Relaxed structures: SnGeO4

In SnGeO4, every Sn atom was replaced by C or Ti. Each began in the structure of SnGeO4, and the atoms and the lattice relaxed within its symmetry.

TiGeO4 (F-43m), held on the lattice of SnGeO4, relaxed in PBE (Quantum ESPRESSO):
{"group": "F-43m", "cell": {"a": 8.457}, "sites": [["Ge", "4d", 0.25, 0.25, 0.75], ["O", "16e", 0.1269, 0.1269, 0.6269], ["Ti", "4b", 0, 0, 0.5]]}
